Relaxed structures: IrNi5

Biaxial strain was applied to IrNi5 in the (010) plane. Positive strain is tensile. The atoms and the rest of the lattice relaxed, so that the only stress is the imposed one.

IrNi5 (Cmmm), spin-polarized, relaxed in r2SCAN:
{"group": "Cmmm", "cell": {"a": 3.575, "b": 10.652, "c": 3.554}, "sites": [["Ir", "2c", 0, 0.5, 0.5], ["Ni", "2a", 0, 0, 0], ["Ni", "4i", 0, 0.3295, 0], ["Ni", "4j", 0, 0.1679, 0.5]]}

IrNi5 (Cmmm), -0.75% biaxial strain in the (010) plane, spin-polarized, relaxed in r2SCAN:
{"group": "Cmmm", "cell": {"a": 3.548, "b": 10.746, "c": 3.527}, "sites": [["Ir", "2c", 0, 0.5, 0.5], ["Ni", "2a", 0, 0, 0], ["Ni", "4i", 0, 0.3294, 0], ["Ni", "4j", 0, 0.1679, 0.5]]}

IrNi5 (Cmmm), -0.75% biaxial strain in the (010) plane, spin-polarized, relaxed in PBEsol:
{"group": "Cmmm", "cell": {"a": 3.516, "b": 10.651, "c": 3.526}, "sites": [["Ir", "2c", 0, 0.5, 0.5], ["Ni", "2a", 0, 0, 0], ["Ni", "4i", 0, 0.3306, 0], ["Ni", "4j", 0, 0.1681, 0.5]]}

IrNi5 (Cmmm), -1.5% biaxial strain in the (010) plane, spin-polarized, relaxed in r2SCAN:
{"group": "Cmmm", "cell": {"a": 3.522, "b": 10.839, "c": 3.501}, "sites": [["Ir", "2c", 0, 0.5, 0.5], ["Ni", "2a", 0, 0, 0], ["Ni", "4i", 0, 0.3293, 0], ["Ni", "4j", 0, 0.168, 0.5]]}

IrNi5 (Cmmm), -1.5% biaxial strain in the (010) plane, spin-polarized, relaxed in PBEsol:
{"group": "Cmmm", "cell": {"a": 3.49, "b": 10.744, "c": 3.499}, "sites": [["Ir", "2c", 0, 0.5, 0.5], ["Ni", "2a", 0, 0, 0], ["Ni", "4i", 0, 0.3306, 0], ["Ni", "4j", 0, 0.1682, 0.5]]}

IrNi5 (Cmmm), -2.25% biaxial strain in the (010) plane, spin-polarized, relaxed in r2SCAN:
{"group": "Cmmm", "cell": {"a": 3.495, "b": 10.93, "c": 3.474}, "sites": [["Ir", "2c", 0, 0.5, 0.5], ["Ni", "2a", 0, 0, 0], ["Ni", "4i", 0, 0.3292, 0], ["Ni", "4j", 0, 0.1681, 0.5]]}

IrNi5 (Cmmm), -2.25% biaxial strain in the (010) plane, spin-polarized, relaxed in PBEsol:
{"group": "Cmmm", "cell": {"a": 3.463, "b": 10.837, "c": 3.472}, "sites": [["Ir", "2c", 0, 0.5, 0.5], ["Ni", "2a", 0, 0, 0], ["Ni", "4i", 0, 0.3306, 0], ["Ni", "4j", 0, 0.1682, 0.5]]}

IrNi5 (Cmmm), -2.25% biaxial strain in the (010) plane, other dimensions held, spin-polarized, relaxed in r2SCAN:
{"group": "Cmmm", "cell": {"a": 3.495, "b": 10.652, "c": 3.474}, "sites": [["Ir", "2c", 0, 0.5, 0.5], ["Ni", "2a", 0, 0, 0], ["Ni", "4i", 0, 0.3291, 0], ["Ni", "4j", 0, 0.1685, 0.5]]}

IrNi5 (Cmmm), -2.25% biaxial strain in the (010) plane, other dimensions held, spin-polarized, relaxed in PBEsol:
{"group": "Cmmm", "cell": {"a": 3.463, "b": 10.557, "c": 3.472}, "sites": [["Ir", "2c", 0, 0.5, 0.5], ["Ni", "2a", 0, 0, 0], ["Ni", "4i", 0, 0.3308, 0], ["Ni", "4j", 0, 0.1686, 0.5]]}
